Relaxed structures: CuGa2Te4

In CuGa2Te4, one Te atom in 16 was replaced by Sb, I or Bi. All runs used one cell of 28 atoms, in which the atoms and the lattice relaxed.

Sb substituting for Te in CuGa2Te4 (P-42m), 1 in 16, relaxed in r2SCAN:
28
Lattice="-5.7936 5.8071 6.297 -5.8071 5.7936 -6.297 -5.6384 -5.6384 6.2843" pbc="T T T"
Te -4.274 4.267 -1.537
Te -7.334 7.327 -1.537
Te -1.536 1.523 -1.402
Te -7.21 1.564 -1.373
Te -10.036 4.391 -1.373
Te -10.078 10.065 -1.402
Te -10.055 1.546 1.416
Te -4.22 1.537 1.475
Te -6.991 4.61 1.524
Te -10.064 7.381 1.475
Ga -8.597 0.117 3.056
Ga -11.484 3.003 3.056
Ga -5.686 2.965 3.141
Ga -8.636 5.915 3.141
Ga -5.644 -2.776 3.211
Ga -2.919 -0.008 3.162
Ga -14.377 5.956 3.211
Ga -11.609 8.682 3.162
Te -7.251 1.61 4.742
Te -9.991 4.349 4.742
Cu -11.288 0.313 6.087
Cu -5.778 0.14 6.271
Cu -5.93 5.671 6.29
Cu -11.461 5.823 6.271
Te -7.222 -1.345 7.795
Sb -9.922 1.679 7.802
Te -7.523 4.077 7.802
Te -12.945 4.378 7.795

Sb substituting for Te in CuGa2Te4 (P-42m), 1 in 16, relaxed in PBEsol:
28
Lattice="-5.7306 5.7469 6.1844 -5.7469 5.7306 -6.1844 -5.572 -5.572 6.1692" pbc="T T T"
Te -4.197 4.189 -1.459
Te -7.288 7.281 -1.459
Te -1.539 1.53 -1.331
Te -7.159 1.579 -1.298
Te -9.899 4.318 -1.298
Te -9.948 9.938 -1.331
Te -9.939 1.539 1.352
Te -4.149 1.541 1.402
Te -9.936 7.329 1.402
Te -6.934 4.543 1.462
Ga -8.498 0.113 3.001
Ga -11.365 2.979 3.001
Ga -5.567 -2.751 3.15
Ga -2.887 -0.005 3.107
Ga -5.618 2.934 3.084
Ga -14.228 5.911 3.15
Ga -8.543 5.859 3.084
Ga -11.483 8.59 3.107
Te -7.192 1.616 4.698
Te -9.862 4.285 4.698
Cu -11.166 0.312 5.954
Cu -5.711 0.142 6.15
Cu -11.336 5.766 6.15
Cu -5.881 5.597 6.178
Te -7.168 -1.339 7.614
Sb -9.776 1.701 7.599
Te -7.447 4.03 7.62
Te -12.817 4.31 7.614

I substituting for Te in CuGa2Te4 (P-42m), 1 in 16, relaxed in r2SCAN:
28
Lattice="-5.7673 5.7744 6.1988 -5.7744 5.7673 -6.1988 -5.8261 -5.8261 6.1922" pbc="T T T"
Cu -5.777 5.765 -6.163
Ga -5.771 2.89 -3.12
Ga -8.652 5.771 -3.12
Te -7.282 1.504 -1.437
Te -1.516 1.482 -1.433
Te -10.038 4.26 -1.437
Te -10.059 10.026 -1.433
Cu -5.867 5.675 -0.104
Cu -5.776 -0.023 0.002
Cu -11.565 5.765 0.002
Te -10.072 1.469 1.404
Te -4.275 1.498 1.433
Te -7.306 4.235 1.437
Te -10.044 7.266 1.433
Ga -8.702 -0.02 3.068
Ga -11.561 2.839 3.068
Ga -5.788 2.871 3.084
Ga -8.67 5.754 3.084
Ga -5.926 -2.785 3.218
Ga -14.326 5.615 3.218
Te -10.069 -1.557 4.722
Te -13.099 1.473 4.722
Te -7.305 1.477 4.731
Te -10.065 4.237 4.731
Te -7.311 -1.541 7.606
Te -13.082 4.23 7.606
Te -7.292 4.249 7.633
I -10.138 1.404 7.748

I substituting for Te in CuGa2Te4 (P-42m), 1 in 16, relaxed in PBEsol:
28
Lattice="-5.6983 5.6961 6.0824 -5.6961 5.6983 -6.0824 -5.7785 -5.7785 6.0846" pbc="T T T"
Cu -5.703 5.691 -6.039
Ga -5.701 2.852 -3.055
Ga -8.542 5.694 -3.055
Te -7.222 1.502 -1.362
Te -1.523 1.485 -1.358
Te -9.893 4.173 -1.362
Te -9.91 9.871 -1.358
Cu -5.762 5.633 -0.062
Cu -5.719 -0.036 0.009
Cu -11.43 5.676 0.009
Te -9.939 1.456 1.33
Te -4.205 1.492 1.361
Te -7.239 4.156 1.36
Te -9.902 7.19 1.361
Ga -8.611 -0.043 3.01
Ga -11.437 2.783 3.01
Ga -5.722 2.826 3.027
Ga -8.568 5.673 3.027
Ga -5.874 -2.768 3.167
Ga -14.162 5.521 3.167
Te -9.943 -1.577 4.686
Te -12.972 1.452 4.686
Te -7.246 1.464 4.681
Te -9.931 4.148 4.681
Te -7.268 -1.566 7.415
Te -12.96 4.127 7.415
Te -7.235 4.159 7.444
I -10.02 1.375 7.576

Bi substituting for Te in CuGa2Te4 (P-42m), 1 in 16, relaxed in r2SCAN:
28
Lattice="-5.8114 5.8522 6.3143 -5.8522 5.8114 -6.3143 -5.6543 -5.6543 6.276" pbc="T T T"
Cu -5.903 5.761 -6.244
Te -4.267 4.225 -1.614
Te -7.439 7.397 -1.614
Te -7.248 1.592 -1.464
Te -10.072 4.415 -1.464
Cu -5.926 5.738 -0.531
Te -9.983 1.68 1.399
Te -4.295 1.586 1.468
Te -10.077 7.369 1.468
Te -6.82 4.843 1.714
Ga -8.623 0.162 3.039
Ga -11.502 3.041 3.039
Ga -2.908 0.011 3.074
Ga -11.652 8.756 3.074
Ga -5.739 -2.792 3.243
Ga -14.455 5.925 3.243
Ga -5.65 2.962 3.264
Ga -8.702 6.013 3.264
Te -7.286 1.606 4.79
Te -10.058 4.378 4.79
Te -7.212 -4.097 4.979
Te -15.761 4.452 4.979
Cu -5.755 0.121 6.261
Cu -11.543 5.909 6.261
Te -7.217 -1.331 7.806
Bi -10.265 1.399 7.787
Te -7.444 4.219 7.772
Te -12.994 4.447 7.806

Bi substituting for Te in CuGa2Te4 (P-42m), 1 in 16, relaxed in PBEsol:
28
Lattice="-5.7552 5.7983 6.1936 -5.7983 5.7552 -6.1936 -5.5798 -5.5798 6.1533" pbc="T T T"
Te -4.196 4.153 -1.534
Te -7.4 7.357 -1.534
Te -7.191 1.607 -1.376
Te -9.946 4.362 -1.376
Cu -5.842 5.711 -0.537
Te -9.885 1.669 1.322
Te -4.222 1.594 1.389
Te -9.959 7.332 1.389
Te -6.746 4.807 1.657
Ga -2.882 0.014 3.02
Ga -8.528 0.166 2.972
Ga -11.387 3.026 2.972
Ga -11.54 8.671 3.02
Ga -5.66 -2.755 3.186
Ga -5.585 2.946 3.193
Ga -14.309 5.894 3.186
Ga -8.608 5.969 3.193
Te -7.231 1.623 4.729
Te -9.93 4.323 4.729
Te -7.144 -4.019 4.935
Te -15.572 4.409 4.935
Cu -5.699 0.139 6.13
Cu -11.414 5.855 6.13
Cu -5.834 5.719 6.261
Te -7.166 -1.316 7.614
Bi -10.083 1.471 7.579
Te -7.415 4.139 7.587
Te -12.869 4.388 7.614
